Crystal record: BaAuGa2Al (I-4m2)

BaAuGa2Al was modelled from BaZnGa2Al (I-4m2) by replacing Zn by Au.

r2SCAN: meta-GGA DFT (our DFT code), gave the structure
HSE06: hybrid DFT (our DFT code), relaxed for itself
PBEsol: plane-wave DFT (our DFT code), relaxed for itself
PET-MAD-S 1.6: machine-learned potential, relaxed for itself

Computing times, on virtual CPUs of a shared AMD EPYC server
Method | k-points | One run
r2SCAN (our DFT code) | 8×8×8 | 44 s on 1 CPU
PBEsol (our DFT code) | 8×8×8 | 30 s on 1 CPU
MS2 (GPAW) | 8×8×8 | not given
HSE06 (our DFT code) | 7×7×7 | 45 s on 4 CPUs
PET-MAD-S 1.6 | n/a | under 1 s on 1 CPU
One run is the wall time to compute the 5-atom cell from scratch, at fixed geometry with those k-points, plus any analysis of its bands, orbitals and charges, which differs between methods.

HSE06 tends to make a metal's bands too wide and its moments too large, so a GGA is often nearer to measurement. The density of states is a broadened average over interpolated bands, and can be 20% or more from the value at the Fermi level itself.

Property | r2SCAN | HSE06 | PBEsol | PET-MAD-S 1.6
Formation energy (eV/atom) | −0.522 | −0.493 | −0.502 | −0.552
Volume per atom (Å³) | 22.49 | 22.61 | 21.76 | 22.39
Bulk modulus (GPa) | n/a | 59 | 65 | 58
Density of states at E_F (states/eV per atom) | 0.40 | 0.35 | 0.45 | n/a
Shear modulus (GPa) | n/a | n/a | 29 | 30
Debye temperature from elasticity (K) | n/a | n/a | 234 | 237
Highest phonon at Γ (cm⁻¹) | 241 | 236 | 240 | 245

It has no band gap in r2SCAN. It has none in HSE06 either.

At 0 K, r2SCAN finds no imaginary vibration at the zone centre, though PET-MAD-S 1.6 finds a vibration that is very soft or unstable.

The crystal is tetragonal (I-4m2). Its primitive cell in fractional coordinates:
a, b, c = 4.461, 4.461, 6.471 Å; α, β, γ = 110.16°, 69.84°, 90°
Al 0.75 0.75 0.5
Au 0.25 0.25 0.5
Ga 0.3794 0.6206 0.2411
Ga 0.6206 0.3794 0.7589
Ba 0 0 0